Relaxed structures: Ga2Al3P2As3

In Ga2Al3P2As3, every P atom was replaced by N or Sb. Each began in the structure of Ga2Al3P2As3, and the atoms and the lattice relaxed within its symmetry.

Ga2Al3Sb2As3 (Cm), relaxed in PBE (VASP):
{"group": "Cm", "cell": {"a": 21.779, "b": 4.204, "c": 5.93, "beta": 105.75}, "sites": [["Al", "2a", 0.0999, 0.5, 0.6222], ["Al", "2a", 0.2931, 0.5, 0.7773], ["Al", "2a", 0.4002, 0, 0.4223], ["As", "2a", 0.2005, 0.5, 0.948], ["As", "2a", 0.2998, 0, 0.55], ["As", "2a", 0.5, 0, 0.7512], ["Ga", "2a", 0.2067, 0, 0.1925], ["Ga", "2a", 0.5, 0.5, 0.9877], ["Sb", "2a", 0.103, 0, 0.3526], ["Sb", "2a", 0.3968, 0.5, 0.1462]]}
